Crystal record: LaFe2GeSi (P4/nmm)

The starting structure is that of LaIr2Si2 (P4/nmm), with Ir replaced by Fe, and the Si on one of its sites replaced by Ge.

Method
VASP relaxed the atoms and the lattice in PBE, with PBE PAW potentials (Si, Fe_pv, Ge_d, La), a 520 eV cutoff, Gaussian smearing of 0.1 eV and 7×7×3 k-points along the computed cell's own vectors. The spins are collinear and spin–orbit coupling is left out, so no moment has an orbital part. An atom's moment is the part within a sphere round it, so the atoms' moments needn't add up to the cell's. In a test, such moments on V to Ni lay typically 0.2 to 0.4 μB from measured ordered moments. In a test, a search of spin orders like the one below ended with antiparallel spins for three in four known antiferromagnets, and with parallel ones for seven in eight ferromagnets.

Computing times, on virtual CPUs of a shared Intel Xeon server
Method | k-points | Work | Runs | Total CPU time
PBE (VASP) | 7×7×3 | 1 cell of 10 atoms, relaxed | 6 | 7.2 h
A total includes any relaxation, mostly from another method's geometry, and further runs for band edges, spin states, other properties or references, whose cells and meshes can differ.

The PBE formation energy is against the pure elements, each relaxed by the same method, and has no fitted corrections. In a test on known compounds, such values lay typically 0.05 eV per atom from measured enthalpies, and over 0.18 in one case of ten. It doesn't show whether the crystal is stable against other compounds.

Results
Net spin moment of the 10-atom cell: PBE gives 5.16 μB
Formation energy: PBE gives −0.405 eV/atom
Volume: PBE gives 16.93 Å³ per atom

In PBE the state given has parallel spins, and no gap or one of under 0.1 eV. Its spins started with sizes of 3 μB on Fe. The crystal was first relaxed from a start with parallel spins, and two other patterns of signs were then tried at that geometry. The first state is the one given. The nearest other had antiparallel spins that cancel, and lay 6 meV per atom of Fe above it. So small a difference leaves the true order open. The relaxation kept the symmetry of the atoms and their starting spins. Any distortions of under 0.02 Å were then averaged out.

Structure
The crystal is tetragonal, P4/nmm (No. 129, origin choice 1), with a = 4.018 Å, c = 10.489 Å. These and the sites are of the conventional cell, and the computed one has 10 atoms.

Element | Site | Position | Spin moment in PBE (μB)
Si | 2b | 0, 0, 1/2 | 0.00
Fe | 2c | 1/2, 0, 0.3806 | 0.48
Fe | 2a | 0, 0, 0 | 2.15
Ge | 2c | 1/2, 0, 0.1399 | −0.08
La | 2c | 0, 1/2, 0.2660 | 0.01